Relaxed structures: Hf3Ta2NbN6

In Hf3Ta2NbN6, every Nb atom was replaced by V, Ru or W. Each began in the structure of Hf3Ta2NbN6, and the atoms and the lattice relaxed within its symmetry.

Hf3Ta2NbN6 (P3m1), relaxed in PBEsol (VASP):
{"group": "P3m1", "cell": {"a": 3.024, "c": 16.443}, "sites": [["Hf", "1a", 0, 0, 0.5854], ["Hf", "1c", "2/3", "1/3", 0.0829], ["Hf", "1c", "2/3", "1/3", 0.7484], ["N", "1b", "1/3", "2/3", 0.1695], ["N", "1b", "1/3", "2/3", 0.3334], ["N", "1b", "1/3", "2/3", 0.4977], ["N", "1b", "1/3", "2/3", 0.6665], ["N", "1b", "1/3", "2/3", 0.8351], ["N", "1b", "1/3", "2/3", 0.9978], ["Nb", "1a", 0, 0, 0.9165], ["Ta", "1a", 0, 0, 0.2495], ["Ta", "1c", "2/3", "1/3", 0.4174]]}

Hf3Ta2VN6 (P3m1), relaxed in r2SCAN (VASP) (doubtful):
{"group": "P3m1", "cell": {"a": 3.015, "c": 16.363}, "sites": [["Hf", "1a", 0, 0, 0.589], ["Hf", "1c", "2/3", "1/3", 0.0766], ["Hf", "1c", "2/3", "1/3", 0.754], ["N", "1b", "1/3", "2/3", 0.1651], ["N", "1b", "1/3", "2/3", 0.3319], ["N", "1b", "1/3", "2/3", 0.4997], ["N", "1b", "1/3", "2/3", 0.6705], ["N", "1b", "1/3", "2/3", 0.8403], ["N", "1b", "1/3", "2/3", 0.9925], ["Ta", "1a", 0, 0, 0.2465], ["Ta", "1c", "2/3", "1/3", 0.4177], ["V", "1a", 0, 0, 0.9162]]}

Hf3Ta2VN6 (P3m1), relaxed in PBEsol (VASP) (doubtful):
{"group": "P3m1", "cell": {"a": 3.0, "c": 16.241}, "sites": [["Hf", "1a", 0, 0, 0.5883], ["Hf", "1c", "2/3", "1/3", 0.0769], ["Hf", "1c", "2/3", "1/3", 0.7545], ["N", "1b", "1/3", "2/3", 0.1653], ["N", "1b", "1/3", "2/3", 0.3317], ["N", "1b", "1/3", "2/3", 0.4988], ["N", "1b", "1/3", "2/3", 0.6706], ["N", "1b", "1/3", "2/3", 0.8415], ["N", "1b", "1/3", "2/3", 0.9922], ["Ta", "1a", 0, 0, 0.2465], ["Ta", "1c", "2/3", "1/3", 0.4172], ["V", "1a", 0, 0, 0.9166]]}

Hf3Ta2RuN6 (P3m1), unstable to distortion according to a learned potential, relaxed in PBEsol (VASP):
{"group": "P3m1", "cell": {"a": 3.057, "c": 16.245}, "sites": [["Hf", "1a", 0, 0, 0.5872], ["Hf", "1c", "2/3", "1/3", 0.0783], ["Hf", "1c", "2/3", "1/3", 0.7515], ["N", "1b", "1/3", "2/3", 0.0096], ["N", "1b", "1/3", "2/3", 0.1701], ["N", "1b", "1/3", "2/3", 0.3331], ["N", "1b", "1/3", "2/3", 0.4982], ["N", "1b", "1/3", "2/3", 0.6683], ["N", "1b", "1/3", "2/3", 0.8395], ["Ru", "1a", 0, 0, 0.8981], ["Ta", "1a", 0, 0, 0.2485], ["Ta", "1c", "2/3", "1/3", 0.4176]]}
